Relaxed structures: Ti2NiAu

In Ti2NiAu, every Ti atom was replaced by Zr, Hf or Ta. Each began in the structure of Ti2NiAu, and the atoms and the lattice relaxed within its symmetry.

Zr2NiAu (P4mm), relaxed in PBEsol:
{"group": "P4mm", "cell": {"a": 3.346, "c": 6.318}, "sites": [["Au", "1b", 0.5, 0.5, 0.732], ["Ni", "1a", 0, 0, 0.4943], ["Zr", "1a", 0, 0, 0.977], ["Zr", "1b", 0.5, 0.5, 0.2904]]}

Hf2NiAu (P4mm), relaxed in PBEsol:
{"group": "P4mm", "cell": {"a": 3.314, "c": 6.273}, "sites": [["Au", "1b", 0.5, 0.5, 0.7322], ["Hf", "1a", 0, 0, 0.9799], ["Hf", "1b", 0.5, 0.5, 0.2884], ["Ni", "1a", 0, 0, 0.4931]]}

Ta2NiAu (P4mm), relaxed in PBEsol:
{"group": "P4mm", "cell": {"a": 3.232, "c": 5.999}, "sites": [["Au", "1b", 0.5, 0.5, 0.7332], ["Ni", "1a", 0, 0, 0.489], ["Ta", "1a", 0, 0, 0.9896], ["Ta", "1b", 0.5, 0.5, 0.282]]}

Hf2NiAu (P4mm), held on the lattice of Ti2NiAu, relaxed in r2SCAN:
{"group": "P4mm", "cell": {"a": 3.166, "c": 6.025}, "sites": [["Au", "1b", 0.5, 0.5, 0.7301], ["Hf", "1a", 0, 0, 0.9843], ["Hf", "1b", 0.5, 0.5, 0.2848], ["Ni", "1a", 0, 0, 0.4945]]}

Hf2NiAu (P4mm), held on the lattice of Ti2NiAu, relaxed in PBEsol:
{"group": "P4mm", "cell": {"a": 3.145, "c": 5.966}, "sites": [["Au", "1b", 0.5, 0.5, 0.7303], ["Hf", "1a", 0, 0, 0.9849], ["Hf", "1b", 0.5, 0.5, 0.2835], ["Ni", "1a", 0, 0, 0.4949]]}
